CrMn2Ga (P4/mmm)

The starting structure is a calculated one from the Alexandria database (agm001137053).

Method
We optimised the atoms and lattice with plane-wave r2SCAN in our DFT code, keeping the symmetry. For comparison we relaxed it with the machine-learned potential SevenNet-0.

Computing times, on virtual CPUs of a shared AMD EPYC server
Method | k-points | One run
r2SCAN (our DFT code) | 13×13×7 | 54 s on 1 CPU
r2SCAN (VASP) | 13×13×7 | not given
r2SCAN (our DFT code, second run) | 13×13×7 | 37 s on 1 CPU
SevenNet-0 | n/a | under 1 s on 1 CPU
PBEsol+DMFT (w2dynamics) | 12×12×6 | not given
One run is the wall time to compute the 4-atom cell from scratch, at fixed geometry with those k-points, plus any analysis of its bands, orbitals and charges, which differs between methods. DMFT's k-points and times are for primitive cells, which can have fewer atoms, and one run covers its bands and all the iterations of its loop.

r2SCAN tends to overstate a metal's moments. The formation energy's elemental references include antiferromagnetic fcc Mn. Bulk CrMn2Ga was computed with parallel spins. At its relaxed geometry under PBEsol, the lower of two antiparallel starts ends within 15 meV per magnetic atom, so the true order is left open. That test may not hold for r2SCAN, which finds much larger moments.

Structure
The crystal is tetragonal (P4/mmm). Its primitive cell in fractional coordinates:
a, b, c = 3.131, 3.131, 5.926 Å; α, β, γ = 90°, 90°, 90°
Cr 0.5 0.5 0
Mn 0 0 0.2451
Mn 0 0 0.7549
Ga 0.5 0.5 0.5

Stability
At 0 K, PBEsol in our DFT code finds no imaginary vibration at the zone centre.

Properties
Formation energy (eV/atom): SevenNet-0 gives −0.078
Volume per atom (Å³): SevenNet-0 gives 12.28
Bulk modulus (GPa): SevenNet-0 gives 226

The hybrid HSE06 in our DFT code has no result, as its electronic state failed the program's own checks. Dynamical mean-field theory (PBEsol+DMFT in w2dynamics; U = 4.5 eV and J = 0.7 eV on Cr d; U = 6 eV and J = 0.76 eV on Mn d) describes the paramagnet at 600 K. Such results depend on U and J. The paramagnet is a bad metal, in which d electrons of Cr and Mn scatter too strongly to form quasiparticles, so it has no mass enhancement. It has unscreened d moments of up to 3.4 μB.

Experiment
A sample of this composition has been made, with a cell that fits Pm-3m (Zhang et al., 2018).